Crystal record: Ti2PdRhZn2In2 (P-4m2)

This crystal was built from Zr2PdNiCu2In2 (P-4m2) by replacing Cu by Zn, then replacing Zr by Ti, then replacing Ni by Rh.

The geometry is from r2SCAN (500 eV cutoff) under symmetry constraints. Values from the hybrid HSE06 and the machine-learned potential PET-OMat-S follow a separate relaxation.

Computing times, on virtual CPUs of a shared AMD EPYC server
Method | k-points | One run
r2SCAN | 8×8×6 | 76 s on 1 CPU
r2SCAN+rVV10 | 8×8×6 | 52 s on 1 CPU
HSE06 | 7×7×5 | 64 s on 4 CPUs
PET-OMat-S | n/a | 1 s on 1 CPU
One run is the wall time to compute the 8-atom cell from scratch, at fixed geometry with those k-points, plus any analysis of its bands, orbitals and charges, which differs between methods.

HSE06 tends to make a metal's bands too wide and its moments too large, so a GGA is often nearer to measurement. The density of states is a broadened average over interpolated bands, and can be 20% or more from the value at the Fermi level itself.

The crystal is tetragonal (P-4m2). Its primitive cell in POSCAR format:
Ti2PdRhZn2In2
1.0
4.5049 0 0
0 4.5049 0
0 0 6.3438
Rh Zn Ti Pd In
1 2 2 1 2
Direct
0 0 0
0.5 0.5 0
0 0 0.5
0 0.5 0.242
0.5 0 0.758
0.5 0.5 0.5
0 0.5 0.7482
0.5 0 0.2518

Formation energy (eV/atom): r2SCAN gives −0.420, HSE06 gives −0.467, PET-OMat-S gives −0.361
Volume per atom (Å³): r2SCAN gives 16.09, HSE06 gives 16.12, PET-OMat-S gives 16.51
Density of states at E_F (states/eV per atom): r2SCAN gives 0.30, HSE06 gives 0.24
Highest phonon at Γ (cm⁻¹): r2SCAN gives 246, PET-OMat-S gives 238

It has no band gap in r2SCAN. It has none in HSE06 either.

At 0 K, r2SCAN finds it unstable, with imaginary vibration at the zone centre (down to 30i cm⁻¹).